Relaxed structures: Sc2NiAl

In Sc2NiAl, every Sc atom was replaced by Zr or Hf. Each began in the structure of Sc2NiAl, and the atoms and the lattice relaxed within its symmetry.

Sc2NiAl (Pmm2), relaxed in optB86b-vdW (VASP):
{"group": "Pmm2", "cell": {"a": 3.272, "b": 4.549, "c": 4.705}, "sites": [["Al", "1d", 0.5, 0.5, 0.9377], ["Ni", "1c", 0.5, 0, 0.5528], ["Sc", "1a", 0, 0, 0.9993], ["Sc", "1b", 0, 0.5, 0.457]]}

Sc2NiAl (Pmm2), relaxed in SCAN+rVV10 (VASP):
{"group": "Pmm2", "cell": {"a": 3.252, "b": 4.497, "c": 4.794}, "sites": [["Al", "1d", 0.5, 0.5, 0.9212], ["Ni", "1c", 0.5, 0, 0.5757], ["Sc", "1a", 0, 0, 0.001], ["Sc", "1b", 0, 0.5, 0.449]]}

Sc2NiAl (Pmm2), relaxed in HSE06 (our DFT code):
{"group": "Pmm2", "cell": {"a": 3.286, "b": 4.54, "c": 4.799}, "sites": [["Al", "1d", 0.5, 0.5, 0.9267], ["Ni", "1c", 0.5, 0, 0.5738], ["Sc", "1a", 0, 0, 0.993], ["Sc", "1b", 0, 0.5, 0.4534]]}

Sc2NiAl (Pmm2), relaxed in HISS (our DFT code):
{"group": "Pmm2", "cell": {"a": 3.278, "b": 4.533, "c": 4.803}, "sites": [["Al", "1d", 0.5, 0.5, 0.9252], ["Ni", "1c", 0.5, 0, 0.5763], ["Sc", "1a", 0, 0, 0.9925], ["Sc", "1b", 0, 0.5, 0.4528]]}

Zr2NiAl (Pmm2), unstable to distortion according to a learned potential, relaxed in PBEsol (our DFT code):
{"group": "Pmm2", "cell": {"a": 3.218, "b": 4.525, "c": 4.81}, "sites": [["Al", "1d", 0.5, 0.5, 0.9213], ["Ni", "1c", 0.5, 0, 0.5828], ["Zr", "1a", 0, 0, 0.0059], ["Zr", "1b", 0, 0.5, 0.4369]]}

Zr2NiAl (Pmm2), unstable to distortion according to a learned potential, relaxed in optB86b-vdW (VASP):
{"group": "Pmm2", "cell": {"a": 3.245, "b": 4.556, "c": 4.821}, "sites": [["Al", "1d", 0.5, 0.5, 0.9244], ["Ni", "1c", 0.5, 0, 0.58], ["Zr", "1a", 0, 0, 0.0044], ["Zr", "1b", 0, 0.5, 0.4381]]}

Zr2NiAl (Pmm2), unstable to distortion according to a learned potential, relaxed in SCAN+rVV10 (VASP):
{"group": "Pmm2", "cell": {"a": 3.312, "b": 4.497, "c": 4.785}, "sites": [["Al", "1d", 0.5, 0.5, 0.9254], ["Ni", "1c", 0.5, 0, 0.5849], ["Zr", "1a", 0, 0, 0.9952], ["Zr", "1b", 0, 0.5, 0.4414]]}

Zr2NiAl (Pmm2), unstable to distortion according to a learned potential, relaxed in HSE06 (our DFT code):
{"group": "Pmm2", "cell": {"a": 3.305, "b": 4.568, "c": 4.78}, "sites": [["Al", "1d", 0.5, 0.5, 0.9297], ["Ni", "1c", 0.5, 0, 0.5858], ["Zr", "1a", 0, 0, 0.9899], ["Zr", "1b", 0, 0.5, 0.4416]]}

Zr2NiAl (Pmm2), unstable to distortion according to a learned potential, relaxed in HISS (our DFT code):
{"group": "Pmm2", "cell": {"a": 3.304, "b": 4.566, "c": 4.767}, "sites": [["Al", "1d", 0.5, 0.5, 0.9308], ["Ni", "1c", 0.5, 0, 0.5851], ["Zr", "1a", 0, 0, 0.9879], ["Zr", "1b", 0, 0.5, 0.443]]}

Hf2NiAl (Pmm2), unstable to distortion according to a learned potential, relaxed in PBEsol (our DFT code):
{"group": "Pmm2", "cell": {"a": 3.231, "b": 4.477, "c": 4.719}, "sites": [["Al", "1d", 0.5, 0.5, 0.9287], ["Hf", "1a", 0, 0, 0.9999], ["Hf", "1b", 0, 0.5, 0.4421], ["Ni", "1c", 0.5, 0, 0.5762]]}

Hf2NiAl (Pmm2), unstable to distortion according to a learned potential, relaxed in optB86b-vdW (VASP):
{"group": "Pmm2", "cell": {"a": 3.243, "b": 4.509, "c": 4.736}, "sites": [["Al", "1d", 0.5, 0.5, 0.9306], ["Hf", "1a", 0, 0, 0.9992], ["Hf", "1b", 0, 0.5, 0.4422], ["Ni", "1c", 0.5, 0, 0.5749]]}

Hf2NiAl (Pmm2), unstable to distortion according to a learned potential, relaxed in SCAN+rVV10 (VASP):
{"group": "Pmm2", "cell": {"a": 3.274, "b": 4.435, "c": 4.668}, "sites": [["Al", "1d", 0.5, 0.5, 0.931], ["Hf", "1a", 0, 0, 0.9929], ["Hf", "1b", 0, 0.5, 0.444], ["Ni", "1c", 0.5, 0, 0.579]]}

Hf2NiAl (Pmm2), unstable to distortion according to a learned potential, relaxed in HSE06 (our DFT code):
{"group": "Pmm2", "cell": {"a": 3.311, "b": 4.516, "c": 4.709}, "sites": [["Al", "1d", 0.5, 0.5, 0.9361], ["Hf", "1a", 0, 0, 0.9872], ["Hf", "1b", 0, 0.5, 0.4473], ["Ni", "1c", 0.5, 0, 0.5763]]}

Hf2NiAl (Pmm2), unstable to distortion according to a learned potential, relaxed in HISS (our DFT code):
{"group": "Pmm2", "cell": {"a": 3.299, "b": 4.513, "c": 4.7}, "sites": [["Al", "1d", 0.5, 0.5, 0.9362], ["Hf", "1a", 0, 0, 0.9863], ["Hf", "1b", 0, 0.5, 0.4478], ["Ni", "1c", 0.5, 0, 0.5766]]}
